Relaxed structures: Te

Films of Te with (0001) faces were cut to different thicknesses. Each has the bulk's composition, and bare surfaces. The in-plane lattice was held at the bulk's, and all atoms relaxed.

Te (P3121), relaxed in PBEsol (VASP):
{"group": "P3_121", "cell": {"a": 4.32, "c": 5.953}, "sites": [["Te", "3a", 0, 0.2845, "2/3"]]}

Te (P3121), relaxed in revTPSS (VASP):
{"group": "P3_121", "cell": {"a": 4.417, "c": 6.019}, "sites": [["Te", "3a", 0, 0.2669, "2/3"]]}

The (0001) surface of Te (P3121), 6.0 Å film, relaxed in revTPSS (VASP):
3
Lattice="4.4174 0 0 -2.2087 3.8256 0 0 0 16.9987" pbc="T T F"
Te -0.736 1.275 6.809
Te 1.472 2.55 8.499
Te 1.472 0 10.189

The (0001) surface of Te (P3121), 10.0 Å film, relaxed in PBEsol (VASP):
5
Lattice="4.3193 0 0 -2.1596 3.7406 0 0 0 20.9975" pbc="T T F"
Te 3.645 1.039 6.869
Te 1.486 2.643 8.561
Te 1.487 0 10.499
Te 3.646 1.098 12.437
Te 1.486 2.702 14.129

The (0001) surface of Te (P3121), 10.0 Å film, relaxed in revTPSS (VASP):
5
Lattice="4.4174 0 0 -2.2087 3.8256 0 0 0 20.9975" pbc="T T F"
Te 3.729 1.103 6.886
Te 1.52 2.815 8.548
Te 1.52 0 10.499
Te 3.729 1.011 12.45
Te 1.52 2.722 14.111

The (0001) surface of Te (P3121), 14.0 Å film, relaxed in PBEsol (VASP) (doubtful):
7
Lattice="4.3193 0 0 -2.1596 3.7406 0 0 0 24.9962" pbc="T T F"
Te 3.299 0.861 6.854
Te 1.162 2.435 8.605
Te -1.091 3.587 10.486
Te -0.646 1.119 12.498
Te 1.758 2.739 14.511
Te 1.629 0.212 16.391
Te -0.236 1.314 18.142

The (0001) surface of Te (P3121), 14.0 Å film, relaxed in revTPSS (VASP):
7
Lattice="4.4174 0 0 -2.2087 3.8256 0 0 0 24.9962" pbc="T T F"
Te 3.427 0.898 6.851
Te 1.295 2.639 8.565
Te -1.115 3.672 10.49
Te -0.595 1.031 12.498
Te 1.795 2.802 14.507
Te 1.484 0.198 16.431
Te -0.283 1.306 18.145

The (0001) surface of Te (P3121), 18.0 Å film, relaxed in PBEsol (VASP) (doubtful):
9
Lattice="4.3193 0 0 -2.1596 3.7406 0 0 0 28.995" pbc="T T F"
Te 3.599 1.242 6.824
Te 1.442 2.491 8.577
Te -0.72 3.737 10.355
Te -0.718 1.249 12.692
Te 1.445 2.503 14.497
Te 1.441 0.003 16.303
Te 3.596 1.245 18.64
Te 1.437 2.495 20.418
Te -0.724 3.738 22.17
